Relaxed structures from a DFT study of vanadium (V, which isn't a vacancy) on Ga's site in Ga2O3 (C2/m)

They can include metastable forms and reference structures, such as a clean host or a free molecule. Learned potentials proposed many of the starting structures, and made any amorphous part.

A periodic cell (Ga31O48V, charge +1, net moment 1 μB), relaxed in DD-RSH-CAM:
80
Lattice="7.5168 1.5199 -5.6385 -6.1282 7.5993 -0.0024 4.7396 7.5993 5.6432" pbc="T T T"
O 3.439 6.092 -5.268
Ga 5.317 3.029 -4.606
Ga 5.324 6.048 -4.628
O 7.233 3.031 -4.283
O 1.105 7.599 -4.283
Ga 8.203 4.552 -3.978
Ga 2.076 6.076 -3.985
Ga 2.065 9.114 -3.96
O 5.009 4.561 -3.45
O 5.05 7.657 -3.453
O 5.002 1.514 -3.442
O 2.518 3.043 -2.2
O 2.515 6.086 -2.205
O 8.613 7.604 -2.208
O 2.512 9.119 -2.191
O 2.508 12.152 -2.204
Ga 5.428 4.555 -1.668
Ga -0.685 6.075 -1.671
Ga -0.692 9.113 -1.671
Ga 5.436 7.601 -1.627
Ga 5.433 10.629 -1.626
O 0.285 4.556 -1.362
O 6.403 6.077 -1.379
O 0.28 7.596 -1.357
O 6.414 9.115 -1.364
O 0.273 10.635 -1.365
O 6.404 12.153 -1.377
Ga 2.194 1.537 -1.053
Ga 2.196 4.567 -1.05
Ga 8.318 6.074 -1.039
Ga 2.193 7.598 -1.042
Ga 8.323 9.111 -1.026
Ga 2.185 10.64 -1.036
O 4.079 4.56 -0.372
O -2.032 6.088 -0.35
O 4.079 7.595 -0.364
O 10.21 9.115 -0.372
O 4.076 10.63 -0.366
O 4.077 13.678 -0.374
O -2.034 9.099 -0.347
O 2.051 3.019 0.379
O 2.034 6.083 0.372
O -4.019 7.594 0.435
O 8.166 7.594 0.373
O 2.031 9.105 0.374
O 8.169 10.64 0.366
O 2.037 12.153 0.367
Ga 3.935 6.082 1.048
Ga -2.194 10.663 1.018
Ga 3.927 12.155 1.044
Ga 3.929 15.193 1.035
V -2.181 7.594 1.052
Ga 3.934 9.115 1.052
O -0.35 7.593 1.326
O -0.294 4.554 1.359
O 5.845 6.079 1.372
O 5.849 9.115 1.374
O -0.297 10.635 1.364
O 5.843 12.156 1.361
Ga 0.699 6.055 1.657
Ga 6.826 7.597 1.677
Ga 0.696 9.132 1.655
Ga 6.822 10.638 1.661
Ga 0.69 12.157 1.656
O 3.616 4.553 2.2
O 3.617 7.595 2.205
O -2.467 9.051 2.186
O 3.617 10.633 2.202
O 3.615 13.675 2.2
O 1.097 9.097 3.427
O 1.121 12.145 3.438
O 1.117 15.194 3.468
Ga 4.047 7.596 3.983
Ga 4.053 10.632 3.977
Ga -2.087 12.159 3.981
O 5.031 9.112 4.289
O -1.1 13.676 4.286
Ga 0.802 10.622 4.591
Ga 0.804 13.652 4.585
O 2.693 10.633 5.259

A periodic cell (Ga31O48V, net moment 2 μB), relaxed in DD-RSH-CAM:
80
Lattice="7.5168 1.5199 -5.6385 -6.1282 7.5993 -0.0024 4.7396 7.5993 5.6432" pbc="T T T"
O 3.432 6.076 -5.268
Ga 5.325 3.035 -4.605
Ga 5.326 6.069 -4.597
O 7.236 3.038 -4.276
O 1.105 7.594 -4.277
Ga 8.212 4.557 -3.977
Ga 2.081 6.075 -3.981
Ga 2.076 9.115 -3.987
O 5.01 1.516 -3.446
O 5.013 4.549 -3.442
O 5.008 7.576 -3.426
O 2.505 3.042 -2.202
O 2.499 6.081 -2.199
O 8.635 7.595 -2.192
O 2.502 9.115 -2.205
O 2.508 12.156 -2.199
Ga 5.437 4.559 -1.661
Ga -0.696 6.069 -1.667
Ga 5.437 7.591 -1.652
Ga -0.695 9.126 -1.668
Ga 5.436 10.644 -1.654
O 0.283 4.555 -1.368
O 6.415 6.074 -1.356
O 0.269 7.598 -1.365
O 6.408 9.118 -1.366
O 0.286 10.639 -1.37
O 6.413 12.162 -1.358
Ga 2.186 1.525 -1.045
Ga 2.193 4.56 -1.039
Ga 8.322 6.074 -1.034
Ga 2.187 7.599 -1.039
Ga 8.319 9.117 -1.036
Ga 2.195 10.637 -1.041
O 4.085 4.565 -0.373
O -2.047 6.042 -0.379
O 4.083 7.6 -0.37
O 10.211 9.115 -0.371
O -2.047 9.153 -0.38
O 4.085 10.637 -0.368
O 4.084 13.676 -0.373
O 2.043 3.041 0.37
O 2.045 6.078 0.368
O -4.097 7.597 0.351
O 8.173 7.598 0.373
O 2.045 9.122 0.367
O 8.171 10.635 0.372
O 2.046 12.155 0.373
Ga 3.939 6.083 1.035
V -2.179 7.597 1.015
Ga 3.937 9.117 1.038
Ga -2.192 10.648 1.038
Ga 3.935 12.155 1.038
Ga 3.936 15.194 1.035
O -0.276 4.56 1.369
O 5.848 6.082 1.37
O -0.262 7.599 1.367
O 5.847 9.117 1.368
O -0.278 10.636 1.366
O 5.844 12.156 1.368
Ga 0.709 6.074 1.666
Ga 6.826 7.6 1.666
Ga 0.709 9.124 1.665
Ga 6.822 10.638 1.662
Ga 0.693 12.159 1.658
O 3.62 4.568 2.197
O 3.619 7.6 2.199
O -2.509 9.141 2.21
O 3.619 10.636 2.2
O 3.62 13.675 2.197
O 1.117 9.119 3.446
O 1.116 12.154 3.439
O 1.128 15.197 3.443
Ga 4.045 7.598 3.979
Ga 4.043 10.637 3.981
Ga -2.083 12.156 3.975
O 5.019 9.118 4.269
O -1.109 13.676 4.268
Ga 0.805 10.639 4.605
Ga 0.798 13.67 4.597
O 2.695 10.631 5.272

A periodic cell (Ga31O48V, charge -1, net moment 3 μB), relaxed in DD-RSH-CAM:
80
Lattice="7.5168 1.5199 -5.6385 -6.1282 7.5993 -0.0024 4.7396 7.5993 5.6432" pbc="T T T"
O 3.416 6.054 -5.27
Ga 5.33 3.034 -4.603
Ga 5.325 6.075 -4.589
O 7.238 3.043 -4.266
O 1.103 7.589 -4.27
Ga 8.222 4.558 -3.972
Ga 2.085 6.074 -3.975
Ga 2.087 9.115 -3.996
O 5.02 1.514 -3.447
O 5.014 4.532 -3.437
O 4.945 7.473 -3.388
O 2.487 3.049 -2.211
O 2.481 6.076 -2.192
O 8.661 7.584 -2.172
O 2.495 9.111 -2.206
O 2.504 12.159 -2.191
Ga 5.445 4.56 -1.662
Ga -0.708 6.068 -1.661
Ga 5.435 7.581 -1.667
Ga -0.701 9.134 -1.662
Ga 5.437 10.649 -1.673
O 0.282 4.556 -1.371
O 0.261 7.599 -1.364
O 6.407 9.115 -1.365
O 0.299 10.642 -1.371
O 6.427 6.07 -1.333
O 6.42 12.162 -1.34
Ga 2.19 1.52 -1.042
Ga 2.191 4.554 -1.035
Ga 8.329 6.073 -1.026
Ga 2.182 7.596 -1.036
Ga 8.321 9.119 -1.041
Ga 2.205 10.635 -1.044
O 4.092 4.577 -0.38
O -2.067 5.964 -0.42
O 4.085 7.603 -0.367
O 10.22 9.113 -0.369
O -2.065 9.232 -0.426
O 4.093 10.639 -0.366
O 4.094 13.671 -0.372
O -4.191 7.597 0.279
O 2.027 3.06 0.361
O 2.057 6.072 0.364
O 8.178 7.599 0.38
O 2.061 9.134 0.362
O 8.171 10.625 0.38
O 2.05 12.159 0.379
Ga 3.941 6.085 1.027
V -2.2 7.597 0.993
Ga 3.938 9.121 1.033
Ga -2.192 10.64 1.037
Ga 3.938 12.155 1.038
Ga 3.941 15.194 1.039
O -0.266 4.56 1.378
O 5.851 6.084 1.364
O -0.167 7.599 1.415
O 5.846 9.116 1.36
O -0.266 10.635 1.361
O 5.841 12.157 1.369
Ga 0.727 6.073 1.68
Ga 6.827 7.601 1.662
Ga 0.727 9.125 1.679
Ga 6.817 10.639 1.659
Ga 0.691 12.159 1.66
O 3.628 4.582 2.19
O 3.622 7.603 2.196
O -2.571 9.244 2.244
O 3.619 10.64 2.199
O 3.624 13.675 2.194
O 1.103 12.149 3.435
O 1.138 15.198 3.428
O 1.139 9.133 3.466
Ga 4.051 7.596 3.977
Ga 4.04 10.642 3.982
Ga -2.08 12.148 3.966
O 5.013 9.124 4.254
O -1.114 13.67 4.254
Ga 0.806 10.646 4.616
Ga 0.801 13.677 4.602
O 2.7 10.619 5.277

A periodic cell (Ga31O48V, charge -2, net moment 4 μB), relaxed in DD-RSH-CAM:
80
Lattice="7.5168 1.5199 -5.6385 -6.1282 7.5993 -0.0024 4.7396 7.5993 5.6432" pbc="T T T"
O 3.414 6.054 -5.277
Ga 5.332 3.033 -4.603
Ga 5.326 6.076 -4.592
O 7.239 3.042 -4.261
O 1.106 7.592 -4.265
Ga 8.226 4.558 -3.972
Ga 2.091 6.076 -3.974
Ga 2.096 9.116 -3.992
O 5.015 1.516 -3.446
O 5.01 4.536 -3.439
O 4.939 7.477 -3.392
O 2.491 3.046 -2.21
O 2.487 6.075 -2.189
O 8.665 7.586 -2.174
O 2.5 9.113 -2.201
O 2.507 12.162 -2.189
Ga 5.441 4.561 -1.662
Ga -0.709 6.069 -1.661
Ga 5.429 7.584 -1.668
Ga -0.702 9.133 -1.662
Ga 5.43 10.647 -1.675
O 0.283 4.555 -1.376
O 0.264 7.6 -1.363
O 6.406 9.116 -1.371
O 0.298 10.643 -1.372
O 6.418 12.161 -1.351
O 6.424 6.072 -1.343
Ga 2.192 1.517 -1.041
Ga 2.19 4.554 -1.036
Ga 8.327 6.075 -1.026
Ga 2.183 7.598 -1.033
Ga 8.32 9.118 -1.041
Ga 2.203 10.636 -1.042
O 4.092 4.574 -0.375
O -2.062 5.969 -0.416
O 4.085 7.601 -0.364
O 10.222 9.113 -0.363
O -2.061 9.228 -0.421
O 4.091 10.639 -0.363
O 4.094 13.671 -0.366
O -4.187 7.597 0.282
O 2.026 3.062 0.354
O 2.054 6.074 0.363
O 8.179 7.597 0.373
O 2.057 9.132 0.363
O 8.172 10.627 0.373
O 2.048 12.158 0.374
Ga 3.94 6.084 1.028
V -2.202 7.597 0.99
Ga 3.94 9.119 1.032
Ga -2.194 10.639 1.035
Ga 3.939 12.157 1.038
Ga 3.944 15.196 1.04
O -0.269 4.559 1.383
O 5.849 6.081 1.367
O -0.178 7.599 1.424
O 5.846 9.116 1.364
O -0.272 10.634 1.368
O 5.843 12.158 1.372
Ga 0.726 6.073 1.678
Ga 6.83 7.599 1.659
Ga 0.726 9.124 1.678
Ga 6.822 10.639 1.657
Ga 0.695 12.156 1.66
O 3.623 4.578 2.19
O 3.62 7.602 2.196
O -2.581 9.237 2.241
O 3.619 10.639 2.197
O 3.622 13.677 2.195
O 1.109 12.15 3.436
O 1.14 15.197 3.427
O 1.145 9.132 3.465
Ga 4.048 7.596 3.979
Ga 4.036 10.64 3.982
Ga -2.084 12.15 3.967
O 5.017 9.123 4.251
O -1.111 13.67 4.251
Ga 0.806 10.645 4.615
Ga 0.803 13.678 4.604
O 2.701 10.621 5.282

A periodic cell (Ga31O48V, charge -2, net moment 2 μB), relaxed in DD-RSH-CAM:
80
Lattice="7.5168 1.5199 -5.6385 -6.1282 7.5993 -0.0024 4.7396 7.5993 5.6432" pbc="T T T"
O 3.415 6.055 -5.274
Ga 5.327 3.032 -4.602
Ga 5.322 6.079 -4.589
O 7.234 3.041 -4.266
O 1.101 7.59 -4.269
Ga 8.222 4.556 -3.972
Ga 2.088 6.075 -3.974
Ga 2.088 9.114 -3.993
O 5.016 1.515 -3.445
O 5.012 4.535 -3.44
O 4.946 7.48 -3.39
O 2.487 3.045 -2.207
O 2.485 6.075 -2.191
O 8.663 7.584 -2.174
O 2.499 9.11 -2.205
O 2.506 12.16 -2.19
Ga 5.442 4.559 -1.662
Ga -0.708 6.07 -1.661
Ga 5.435 7.584 -1.666
Ga -0.701 9.131 -1.662
Ga 5.436 10.649 -1.672
O 0.283 4.556 -1.372
O 0.265 7.599 -1.36
O 6.409 9.116 -1.37
O 0.299 10.64 -1.371
O 6.426 6.069 -1.337
O 6.419 12.164 -1.342
Ga 2.193 1.515 -1.039
Ga 2.193 4.555 -1.036
Ga 8.329 6.074 -1.027
Ga 2.187 7.596 -1.035
Ga 8.323 9.119 -1.044
Ga 2.206 10.633 -1.045
O 4.093 4.574 -0.376
O -2.063 5.973 -0.414
O 4.088 7.602 -0.367
O 10.221 9.113 -0.365
O -2.061 9.223 -0.42
O 4.094 10.641 -0.365
O 4.093 13.671 -0.369
O -4.185 7.597 0.287
O 2.025 3.06 0.358
O 2.055 6.07 0.365
O 8.179 7.6 0.373
O 2.059 9.133 0.362
O 8.17 10.628 0.375
O 2.049 12.157 0.372
Ga 3.939 6.086 1.028
V -2.201 7.598 0.996
Ga 3.938 9.12 1.031
Ga -2.197 10.635 1.037
Ga 3.935 12.155 1.039
Ga 3.938 15.194 1.042
O -0.27 4.558 1.378
O 5.849 6.083 1.365
O -0.176 7.599 1.415
O 5.845 9.117 1.362
O -0.271 10.636 1.36
O 5.839 12.157 1.371
Ga 0.726 6.072 1.68
Ga 6.831 7.6 1.658
Ga 0.727 9.127 1.678
Ga 6.821 10.639 1.659
Ga 0.695 12.158 1.658
O 3.626 4.579 2.186
O 3.62 7.604 2.195
O -2.571 9.236 2.243
O 3.617 10.638 2.198
O 3.622 13.674 2.196
O 1.102 12.154 3.437
O 1.141 15.199 3.425
O 1.141 9.134 3.463
Ga 4.049 7.597 3.978
Ga 4.035 10.641 3.983
Ga -2.084 12.151 3.965
O 5.017 9.125 4.253
O -1.109 13.67 4.253
Ga 0.807 10.646 4.613
Ga 0.805 13.682 4.604
O 2.698 10.623 5.283
